Relaxed structures: CdS

Films of CdS with (11-20) faces were cut to different thicknesses. Each has the bulk's composition, and bare surfaces. The in-plane lattice was held at the bulk's, and all atoms relaxed.

The (11-20) surface of CdS (P63/mmc), 3.8 Å film, relaxed in PBE (Quantum ESPRESSO):
8
Lattice="6.4879 0 0 0 6.7254 0 0 0 14.9119" pbc="T T F"
S 4.866 1.681 6.217
S 1.622 5.044 6.217
Cd 0 0 7.456
Cd 3.244 0 7.456
Cd 0 3.363 7.456
Cd 3.244 3.363 7.456
S 1.622 1.681 8.695
S 4.866 5.044 8.695

The (11-20) surface of CdS (P63/mmc), 7.6 Å film, relaxed in PBE (Quantum ESPRESSO):
16
Lattice="6.4879 0 0 0 6.7254 0 0 0 18.7357" pbc="T T F"
S 4.866 1.682 5.849
S 1.622 5.044 5.849
Cd 0 0 7.094
Cd 3.244 0 7.094
Cd 0 3.363 7.096
Cd 3.244 3.363 7.096
S 1.622 1.681 8.325
S 4.866 5.044 8.325
S 4.866 1.682 10.411
S 1.622 5.044 10.411
Cd 0 0 11.64
Cd 3.244 0 11.64
Cd 0 3.363 11.641
Cd 3.244 3.363 11.641
S 1.622 1.681 12.886
S 4.866 5.044 12.886

The (11-20) surface of CdS (P63/mmc), 11.5 Å film, relaxed in PBE (Quantum ESPRESSO):
24
Lattice="6.4879 0 0 0 6.7254 0 0 0 22.5595" pbc="T T F"
S 4.866 1.681 5.451
S 1.622 5.044 5.451
Cd 0 0 6.697
Cd 3.244 0 6.697
Cd 0 3.363 6.697
Cd 3.244 3.363 6.697
S 1.622 1.681 7.928
S 4.866 5.044 7.928
S 4.866 1.681 10.042
S 1.622 5.044 10.042
Cd 0 0 11.28
Cd 3.244 0 11.28
Cd 0 3.363 11.28
Cd 3.244 3.363 11.28
S 1.622 1.681 12.518
S 4.866 5.044 12.518
S 4.866 1.681 14.632
S 1.622 5.044 14.632
Cd 0 0 15.863
Cd 3.244 0 15.863
Cd 0 3.363 15.863
Cd 3.244 3.363 15.863
S 1.622 1.681 17.109
S 4.866 5.044 17.109

The (11-20) surface of CdS (P63/mmc), 15.3 Å film, relaxed in PBE (Quantum ESPRESSO):
32
Lattice="6.4879 0 0 0 6.7254 0 0 0 26.3832" pbc="T T F"
S 4.866 1.478 6.114
S 1.622 5.247 6.114
Cd 0 3.363 6.67
Cd 3.244 3.363 6.67
Cd 0 0 8.014
Cd 3.244 0 8.014
S 1.622 2.055 8.4
S 4.866 4.67 8.4
S 4.866 1.202 10.188
S 1.622 5.524 10.188
Cd 0 3.363 10.461
Cd 3.244 3.363 10.461
Cd 0 0 12.055
Cd 3.244 0 12.055
S 1.622 2.2 12.298
S 4.866 4.526 12.298
S 4.866 1.163 14.086
S 1.622 5.563 14.086
Cd 0 3.363 14.328
Cd 3.244 3.363 14.328
Cd 0 0 15.922
Cd 3.244 0 15.922
S 1.622 2.161 16.195
S 4.866 4.565 16.195
S 4.866 1.308 17.983
S 1.622 5.418 17.983
Cd 0 3.363 18.37
Cd 3.244 3.363 18.37
Cd 0 0 19.713
Cd 3.244 0 19.713
S 1.622 1.884 20.269
S 4.866 4.841 20.269
